NbNi2Al (P63/mmc)

The starting structure is a calculated one from the Alexandria database (agm002367282).

Structure relaxed by r2SCAN in our DFT code. Also run on that structure: the hybrid HSE06 (our DFT code). Relaxed separately: PBEsol (our DFT code) and the machine-learned potential PET-OMat-S.

Computing times, on virtual CPUs of a shared AMD EPYC server
Method | k-points | One run
r2SCAN (our DFT code) | 10×10×5 | 33 s on 1 CPU
r2SCAN (VASP) | 10×10×5 | not given
PBEsol (our DFT code) | 10×10×5 | 19 s on 1 CPU
r2SCAN (our DFT code, second run) | 10×10×5 | 60 s on 1 CPU
v2-sregTM (VASP) | 10×10×5 | not given
HSE06 (our DFT code) | 10×10×5 | 37 s on 8 CPUs
PET-OMat-S | n/a | under 1 s on 1 CPU
PBEsol+DMFT (w2dynamics) | 10×10×4 | not given
One run is the wall time to compute the 8-atom cell from scratch, at fixed geometry with those k-points, plus any analysis of its bands, orbitals and charges, which differs between methods. DMFT's k-points and times are for primitive cells, which can have fewer atoms, and one run covers its bands and all the iterations of its loop.

The properties listed below are for a state with no moment on Ni. HSE06 tends to make a metal's bands too wide and its moments too large, so a GGA is often nearer to measurement. The density of states is a broadened average over interpolated bands, and can be 20% or more from the value at the Fermi level itself.

The crystal is hexagonal, P63/mmc (No. 194), with a = 4.018 Å, c = 7.669 Å. Its sites are Al 2a (0, 0, 0); Ni 4f (2/3, 1/3, 0.085); Nb 2c (1/3, 2/3, 1/4).

Property | r2SCAN | HSE06 | PBEsol | PET-OMat-S
Formation energy (eV/atom) | −0.472 | n/a | −0.472 | −0.463
Volume per atom (Å³) | 13.41 | n/a | 13.26 | 13.68
Bulk modulus (GPa) | n/a | n/a | 197 | 174
Density of states at E_F (states/eV per atom) | 0.56 | 0.40 | 0.60 | n/a
Shear modulus (GPa) | n/a | n/a | 91 | 83
Debye temperature from elasticity (K) | n/a | n/a | 493 | 473
Highest phonon at Γ (cm⁻¹) | n/a | n/a | 389 | 371

It has no band gap in r2SCAN, and the states at the Fermi level are mainly Ni d and Nb d. It has none in HSE06 either. Dynamical mean-field theory (PBEsol+DMFT in w2dynamics; U = 3 eV and J = 0.48 eV on Nb d; U = 8.5 eV and J = 0.93 eV on Ni d) describes the paramagnet at 600 K. Such results depend on U and J. The paramagnet is a Fermi liquid. It has a mass enhancement of 1.3 and no large unscreened d moment.

A sample of this composition has been made, with a cell that fits Fm-3m (quoted by Sreenivasa Reddy et al., 2014).

At 0 K, PBEsol finds no imaginary vibration at the zone centre.